Cubic Ta6GeSi from first principles

The starting structure is that of V3Si (Pm-3n), with V replaced by Ta and half of the Si replaced by Ge in one ordered arrangement.

We optimised the atoms and lattice with plane-wave r2SCAN in VASP, keeping the symmetry. For comparison we relaxed it with PBEsol (VASP) and the machine-learned potential MACE-MPA-0.

Computing times, on virtual CPUs of a shared Intel Xeon server
Method | k-points | One run
r2SCAN (VASP) | 8×8×8 | not given
r2SCAN (GPAW) | 8×8×8 | 3.3 min on 6 CPUs
PBEsol (VASP) | 8×8×8 | not given
r2SCAN+rVV10 (VASP) | 8×8×8 | not given
MACE-MPA-0 | n/a | under 1 s on 1 CPU
One run is the wall time to compute the 8-atom cell from scratch, at fixed geometry with those k-points, plus any analysis of its bands, orbitals and charges, which differs between methods.

The density of states is a broadened average over interpolated bands, and can be 20% or more from the value at the Fermi level itself.

Property | r2SCAN | PBEsol | MACE-MPA-0
Formation energy (eV/atom) | −0.237 | −0.248 | −0.277
Volume per atom (Å³) | 16.85 | 16.55 | 16.43
Bulk modulus (GPa) | n/a | 209 | 241
Density of states at E_F (states/eV per atom) | 0.99 | 1.04 | n/a
Shear modulus (GPa) | n/a | 73 | 102
Debye temperature from elasticity (K) | n/a | 290 | 343
Highest phonon at Γ (cm⁻¹) | n/a | 251 | 233

It has no band gap in r2SCAN, and the states at the Fermi level are mainly Ta d.

At 0 K, PBEsol finds no imaginary vibration at the zone centre.

{"space_group": "Pm-3 (No. 200)", "abc_angstrom": [5.127, 5.127, 5.127], "angles": [90, 90, 90], "sites": [["Si", "1a", 0, 0, 0], ["Ge", "1b", 0.5, 0.5, 0.5], ["Ta", "6g", 0, 0.2478, 0.5]]}